Relaxed structures: InSe

Films of InSe were cut with (001) or (010) faces. Each has the bulk's composition, and bare surfaces. The in-plane lattice was held at the bulk's, and all atoms relaxed.

The (001) surface of InSe (Pnnm), 12.4 Å film, relaxed in PBEsol (VASP):
24
Lattice="4.464 0 0 0 11.0598 0 0 0 23.3349" pbc="T T F"
Se 2.232 2.48 3.189
Se 2.232 8.58 3.189
In 0 1.399 4.305
In 0 9.661 4.305
In 2.232 4.13 5.272
In 2.232 6.93 5.272
Se 0 3.048 6.39
Se 0 8.012 6.39
Se 2.232 2.497 10.063
Se 2.232 8.563 10.063
In 0 1.402 11.169
In 0 9.658 11.169
In 2.232 4.128 12.166
In 2.232 6.932 12.166
Se 0 3.033 13.272
Se 0 8.027 13.272
Se 2.232 2.482 16.945
Se 2.232 8.578 16.945
In 0 1.4 18.063
In 0 9.66 18.063
In 2.232 4.131 19.03
In 2.232 6.929 19.03
Se 0 3.05 20.146
Se 0 8.01 20.146
